Monoclinic Na2Sb2SeS3 from first principles

This crystal was modelled from InSbSe2 (R-3m) by replacing In by Na, then replacing 75% of the Se by S in an ordered pattern, then rearranging the S and Se atoms into a pattern of space group C2/m.

Structure relaxed by HSE06 in the program VASP. Also run on that structure: G0W0@r2SCAN (VASP). Relaxed separately: r2SCAN (VASP).

Computing times, on virtual CPUs of a shared Intel Xeon server
Method | k-points | One run
HSE06 (VASP) | 2×2×2 | 4.5 min on 6 CPUs
r2SCAN (VASP) | 4×4×4 | 6.7 min on 2 CPUs
r2SCAN+D3(BJ) (VASP) | 4×4×4 | 6.5 min on 2 CPUs
MS-B86bl (VASP) | 4×4×4 | 6.7 min on 2 CPUs
HSE12 (VASP) | 2×2×2 | 3.5 min on 6 CPUs
G0W0@r2SCAN (VASP) | 2×2×2 | 60 min on 16 CPUs
evGW0@r2SCAN (VASP) | 2×2×2 | 25 min on 16 CPUs
One run is the wall time to compute the 16-atom cell from scratch, at fixed geometry with those k-points, plus any analysis of its bands, orbitals and charges, which differs between methods. Semilocal runs correct the energies, forces and stresses of HSE06 (VASP) for a coarse k-mesh, and a single run's time leaves them out.

The G0W0@r2SCAN gap is rough, as its basis and k-mesh aren't fully converged. Spin-orbit coupling is left out of the properties listed below, though the crystal holds Sb. The formation energy's elemental references include the S8 molecule. The HSE06 k-mesh is coarse, which can put its gap about 0.05 eV off.

The crystal is monoclinic, C2/m (No. 12), with a = 13.863 Å, b = 8.089 Å, c = 8.228 Å, β = 124.2°. Its sites are S 8j (0.2589, 0.231, 0.270), 4i (0.5035, 0, 0.277); Se 4i (0.0041, 0, 0.254); Na 4g (0, 0.263, 0), 4i (0.2552, 0, 0.003); Sb 4i (0.2461, 0, 0.465), 4h (0, 0.261, 1/2).

Band gap (eV): HSE06 gives 1.47, G0W0@r2SCAN gives 1.64, r2SCAN gives 1.18
Formation energy (eV/atom): HSE06 gives −0.656, r2SCAN gives −0.751
Volume per atom (Å³): HSE06 gives 23.86, r2SCAN gives 23.73
Harmonic-mean electron mass (m_e): r2SCAN gives 0.256
Harmonic-mean hole mass (m_e): r2SCAN gives 1.02

In HSE06 the gap is indirect; the conduction edge is mainly Sb p. The self-consistent evGW0@r2SCAN in the program VASP gives a band gap of 1.60 eV.

At 0 K, the machine-learned potential PET-OMAD-S finds no imaginary vibration at the zone centre.